Relaxed structures: MgCdZn2O4

The Mg and Zn atoms of MgCdZn2O4 were arranged in different patterns on the sites that they share. All patterns used one cell of 16 atoms with 6 of these sites, and the atoms and the lattice relaxed.

MgCdZn2O4 (P3m1), P3m1 order with 40% unlike pairs, relaxed in PBEsol (VASP):
{"group": "P3m1", "cell": {"a": 3.316, "c": 10.819}, "sites": [["Cd", "1b", "1/3", "2/3", 0.0062], ["Mg", "1b", "1/3", "2/3", 0.4981], ["O", "1b", "1/3", "2/3", 0.2108], ["O", "1b", "1/3", "2/3", 0.6805], ["O", "1c", "2/3", "1/3", 0.4467], ["O", "1c", "2/3", "1/3", 0.9168], ["Zn", "1c", "2/3", "1/3", 0.265], ["Zn", "1c", "2/3", "1/3", 0.7365]]}

MgCdZn2O4 (P3m1), P3m1 order with 30% unlike pairs, relaxed in PBEsol (VASP):
{"group": "P3m1", "cell": {"a": 3.312, "c": 21.68}, "sites": [["Cd", "1b", "1/3", "2/3", 0.0034], ["Cd", "1b", "1/3", "2/3", 0.5032], ["Mg", "1b", "1/3", "2/3", 0.2491], ["Mg", "1c", "2/3", "1/3", 0.6312], ["O", "1b", "1/3", "2/3", 0.1054], ["O", "1b", "1/3", "2/3", 0.3402], ["O", "1b", "1/3", "2/3", 0.6051], ["O", "1b", "1/3", "2/3", 0.8412], ["O", "1c", "2/3", "1/3", 0.2233], ["O", "1c", "2/3", "1/3", 0.4582], ["O", "1c", "2/3", "1/3", 0.7222], ["O", "1c", "2/3", "1/3", 0.9584], ["Zn", "1b", "1/3", "2/3", 0.7504], ["Zn", "1c", "2/3", "1/3", 0.1327], ["Zn", "1c", "2/3", "1/3", 0.3683], ["Zn", "1c", "2/3", "1/3", 0.8685]]}

MgCdZn2O4 (P3m1), P3m1 order with 20% unlike pairs, relaxed in PBEsol (VASP):
{"group": "P3m1", "cell": {"a": 3.312, "c": 21.686}, "sites": [["Cd", "1c", "2/3", "1/3", 0.0036], ["Cd", "1c", "2/3", "1/3", 0.5027], ["Mg", "1a", 0, 0, 0.1317], ["Mg", "1a", 0, 0, 0.3671], ["O", "1a", 0, 0, 0.2225], ["O", "1a", 0, 0, 0.4575], ["O", "1a", 0, 0, 0.7229], ["O", "1a", 0, 0, 0.9585], ["O", "1c", "2/3", "1/3", 0.1054], ["O", "1c", "2/3", "1/3", 0.3412], ["O", "1c", "2/3", "1/3", 0.6046], ["O", "1c", "2/3", "1/3", 0.8412], ["Zn", "1a", 0, 0, 0.6319], ["Zn", "1a", 0, 0, 0.8686], ["Zn", "1c", "2/3", "1/3", 0.2509], ["Zn", "1c", "2/3", "1/3", 0.7503]]}

MgCdZn2O4 (P3m1), P3m1 order with 10% unlike pairs, relaxed in PBEsol (VASP):
{"group": "P3m1", "cell": {"a": 3.311, "c": 21.703}, "sites": [["Cd", "1b", "1/3", "2/3", 0.0036], ["Cd", "1b", "1/3", "2/3", 0.5031], ["Mg", "1b", "1/3", "2/3", 0.2495], ["Mg", "1c", "2/3", "1/3", 0.1312], ["O", "1b", "1/3", "2/3", 0.1054], ["O", "1b", "1/3", "2/3", 0.3403], ["O", "1b", "1/3", "2/3", 0.605], ["O", "1b", "1/3", "2/3", 0.8413], ["O", "1c", "2/3", "1/3", 0.2218], ["O", "1c", "2/3", "1/3", 0.4582], ["O", "1c", "2/3", "1/3", 0.7231], ["O", "1c", "2/3", "1/3", 0.9585], ["Zn", "1b", "1/3", "2/3", 0.7504], ["Zn", "1c", "2/3", "1/3", 0.3685], ["Zn", "1c", "2/3", "1/3", 0.6321], ["Zn", "1c", "2/3", "1/3", 0.8686]]}
